Crystal record: CsNiF3 (Pm-3m)

This crystal was derived from KNiF3 (Pm-3m) by replacing K by Cs.

r2SCAN: meta-GGA DFT (VASP), gave the structure
PBE0: hybrid DFT (Quantum ESPRESSO), at the r2SCAN geometry
PBEsol: plane-wave DFT (GPAW), relaxed for itself
AM05+U: plane-wave DFT (VASP; U = 6.4 eV on Ni d), at the r2SCAN geometry

Computing times, on virtual CPUs of a shared Intel Xeon server
Method | k-points | One run
r2SCAN (VASP) | 6×6×6 | not given
r2SCAN (GPAW) | 6×6×6 | 4.4 min on 8 CPUs
PBEsol (GPAW) | 6×6×6 | 3.2 min on 2 CPUs
AM05+U (VASP) | 6×6×6 | not given
LAK (VASP) | 6×6×6 | not given
PBE0 (Quantum ESPRESSO) | 3×3×3 | not given
One run is the wall time to compute the 10-atom cell from scratch, at fixed geometry with those k-points, plus any analysis of its bands, orbitals and charges, which differs between methods.

The PBE0 k-mesh misses a band edge, which was reached by a step of 0.10 eV along the r2SCAN bands. Bulk CsNiF3 was computed with one antiparallel order, which can lower its symmetry. At its relaxed geometry under PBEsol, the parallel order ends about 195 meV per magnetic atom higher, and no other order was tried.

Property | Method and value
Band gap (eV) | r2SCAN gives 2.98, PBE0 gives 5.76, PBEsol gives 1.14, AM05+U gives 4.31
Formation energy (eV/atom) | r2SCAN gives −2.547, PBEsol gives −2.076
Volume per atom (Å³) | r2SCAN gives 14.57, PBEsol gives 14.24
Harmonic-mean electron mass (m_e) | r2SCAN gives 2.492, AM05+U gives 2.438
Harmonic-mean hole mass (m_e) | r2SCAN gives 4.87, AM05+U gives 1.52

In r2SCAN the gap is indirect; the valence edge is mainly Ni d; the conduction edge is mainly Ni d.

A sample of this composition has been made, with a cell that fits P63/mmc (Babel, 1969).

At 0 K, the machine-learned potential SevenNet-0 finds no imaginary vibration in a supercell of 80 atoms.

The crystal is cubic, Pm-3m (No. 221), with a = 4.176 Å. Its sites are F 3c (0, 1/2, 1/2); Cs 1a (0, 0, 0); Ni 1b (1/2, 1/2, 1/2). Ni has 6 F at 2.09 Å.